Computed properties of In3Ga2N4As (I-4m2)

In3Ga2N4As was built from In3Ga2P4As (I-4m2; itself made from InP by substitution) by replacing P by N.

How was it computed?
We optimised the atoms and lattice with plane-wave r2SCAN in VASP, keeping the symmetry. For comparison we relaxed it with PBEsol (VASP) and the machine-learned potential PET-OMat-S.

Computing times, on virtual CPUs of a shared Intel Xeon server
Method | k-points | One run
r2SCAN (VASP) | 9×9×9 | 4.7 min on 4 CPUs
PBEsol (VASP) | 9×9×9 | 2.9 min on 2 CPUs
r2SCAN+D4 (VASP) | 9×9×9 | 9.5 min on 2 CPUs
MGGAC (VASP) | 9×9×9 | 5.2 min on 2 CPUs
HSEsol (VASP) | 5×5×5 | 31 min on 16 CPUs
HSE06 (VASP) | 8×8×8 | 2.6 h on 16 CPUs
PET-OMat-S | n/a | under 1 s on 1 CPU
One run is the wall time to compute the 10-atom cell from scratch, at fixed geometry with those k-points, plus any analysis of its bands, orbitals and charges, which differs between methods. HSE06 (VASP) takes its exact exchange from every second k-point along each axis.

The density of states is a broadened average over interpolated bands, and can be 20% or more from the value at the Fermi level itself.

What does the calculation predict?
Property | r2SCAN | PBEsol | PET-OMat-S
Formation energy (eV/atom) | −0.170 | −0.097 | −0.046
Volume per atom (Å³) | 15.80 | 15.68 | 16.29
Bulk modulus (GPa) | n/a | n/a | 106
Density of states at E_F (states/eV per atom) | 0.11 | 0.15 | n/a

It has no band gap in r2SCAN. It has none in HSE06 either.

What is known of its stability?
At 0 K, PET-OMat-S finds no imaginary vibration in a supercell of 40 atoms.

Where are the atoms?
The crystal is tetragonal (I-4m2). Its primitive cell in extended XYZ format, in Å:
10
Lattice="0 -3.5282 0 -3.5282 0 0 1.7641 -1.7641 -12.6896" pbc="T T T"
N -1.764 -3.528 -9.46
N -1.764 -3.528 -3.23
N 0 -1.764 -1.269
N 0 -1.764 -11.42
Ga 0 -3.528 -10.451
Ga -1.764 -1.764 -2.238
As 0 -1.764 -6.345
In 0 0 0
In -1.764 -1.764 -8.198
In 0 -3.528 -4.491